Crystal record: AgCu2NiF7 (P-1)

The starting structure is that of NaCu3F7 (C2/c), with the Cu on one of its sites replaced by Ni, and Na replaced by Ag.

VASP relaxed the atoms and the lattice in PBE+U, with PBE PAW potentials (F, Ni_pv, Cu, Ag), a 520 eV cutoff, Gaussian smearing of 0.05 eV, U = 6.2 eV on Ni d and 4×4×4 k-points along the computed cell's own vectors. r2SCAN was run once at that geometry, with no U, from the same starting spins. The spins are collinear and spin–orbit coupling is left out, so no moment has an orbital part. An atom's moment is the part within a sphere round it, so the atoms' moments needn't add up to the cell's. In a test, such moments on V to Ni lay typically 0.2 to 0.4 μB from measured ordered moments. In a test, a search of spin orders like the one below ended with antiparallel spins for three in four known antiferromagnets, and with parallel ones for seven in eight ferromagnets.

Computing times, on virtual CPUs of a shared server
Method | k-points | Work | Runs | Total CPU time
PBE+U (VASP) | 4×4×4 | 1 cell of 22 atoms, relaxed | 6 | 11 h
r2SCAN (VASP) | 4×4×4 | 1 cell of 22 atoms, fixed geometry | 1 | 4.6 h
A total includes any relaxation, mostly from another method's geometry, and further runs for band edges, spin states, other properties or references, whose cells and meshes can differ.

The relaxed crystal lies within 0.1 Å of the higher symmetry C2/c. In a test of crystals so near a higher symmetry, about one in twenty had stopped over 1 meV per atom short of its minimum. The PBE+U formation energy is against the pure elements, each relaxed by the same method but with no U on Ni. It includes the fitted corrections of Wang et al. (2021) that the Materials Project uses: −0.462 eV for each F and −2.541 eV for each Ni. In a test on known compounds, such values lay typically 0.05 eV per atom from measured enthalpies, and over 0.18 in one case of ten. It doesn't show whether the crystal is stable against other compounds.

The crystal is triclinic (P-1). Its 22-atom cell in POSCAR format:
AgCu2NiF7
1.0
6.3094 -3.6587 0.1244
6.3159 3.6703 0.1304
-3.5674 0.0018 6.0738
F Ni Cu Ag
14 2 4 2
Direct
0.8965 0.105 0.2507
0.1035 0.895 0.7493
0.3304 0.3082 0.0715
0.6916 0.6704 0.4281
0.6696 0.6918 0.9285
0.3084 0.3296 0.5719
0.3807 0.9623 0.1738
0.0382 0.6179 0.3256
0.1085 0.7007 0.9959
0.301 0.8885 0.5052
0.8915 0.2993 0.0041
0.699 0.1115 0.4948
0.9618 0.3821 0.6744
0.6193 0.0377 0.8262
0.5 0 0.5
0 0.5 0
0 0 0.5
0 0 0
0 0.5 0.5
0.5 0 0
0.5 0.5 0
0.5 0.5 0.5

Spin moments in μB, in the same order of atoms:
PBE+U: 0.00 0.00 −0.05 −0.04 −0.05 −0.04 −0.04 −0.05 −0.04 0.08 −0.04 0.08 −0.05 −0.04 1.83 1.82 0.66 −0.66 −0.67 −0.67 −0.01 0.00
r2SCAN: 0.00 0.00 −0.03 −0.03 −0.03 −0.03 −0.02 −0.03 −0.02 0.08 −0.02 0.08 −0.03 −0.02 1.75 1.72 0.74 −0.74 −0.72 −0.72 0.00 0.00

Property | Method and value
Net spin moment of the 22-atom cell | PBE+U gives 2.00 μB, r2SCAN gives 2.00 μB
Formation energy | PBE+U gives −1.858 eV/atom
Volume | PBE+U gives 12.92 Å³ per atom

In PBE+U the state given has antiparallel spins that don't cancel, and a gap at the computed k-points. Its spins started with sizes of 3 μB on Ni and 1 μB on Cu. The crystal was first relaxed from a start with parallel spins, and two other patterns of signs were then tried at that geometry. The lower lay 24 meV per atom of Cu or Ni below the first state, so it was relaxed in its turn and is the one given. The first had parallel spins, with a net moment of 8.00 μB for this cell. An order that wasn't tried may lie lower. The relaxation kept the symmetry of the atoms and their starting spins. Any distortions of under 0.02 Å were then averaged out. The crystal started in the space group C2/c and ended in P-1. That change may belong to this one state at 0 K, and need not be seen in a sample.